Relaxed structures: TaNbC

One point defect at a time was put into TaNbC: C vacancy; Ta vacancy; Ta interstitial. The perfect cell has 27 atoms. Its lattice was held, and the atoms relaxed.

A neutral Ta interstitial in TaNbC (P3m1), 27-atom cell, relaxed in PBEsol (GPAW):
28
Lattice="4.6526 -2.6862 4.9335 0 -5.3723 -4.9335 4.6526 2.6862 -4.9335" pbc="T T T"
Ta 6.203 -1.708 -6.254
Ta 4.679 -4.429 -6.181
Ta 7.728 -4.429 -6.181
Ta 3.308 -1.603 -6.155
Ta 4.666 0.95 -6.248
Ta 1.551 -4.666 -6.147
C 3.11 -5.307 -4.976
C 4.653 -2.627 -4.982
C 6.203 -5.297 -4.871
Nb 3.078 -3.503 -3.776
Ta 6.203 -3.265 -3.789
Nb 4.666 -0.822 -3.702
Nb 6.203 -5.33 -2.526
Ta 3.088 -1.736 -1.315
Ta 4.446 -4.29 -1.221
Ta 6.203 -1.69 -1.243
C 6.203 -5.31 -0.163
C 4.645 -7.993 -0.043
C 3.101 -5.313 -0.049
C 1.551 -2.622 -0.045
C 4.66 -2.618 -0.046
C 7.747 -2.618 -0.046
Nb 4.437 -0.956 1.141
Nb 7.97 -0.956 1.141
Nb 4.677 -6.189 1.157
Nb 3.089 -3.508 1.231
Nb 6.203 -3.545 1.159
Nb 1.551 -0.849 1.235
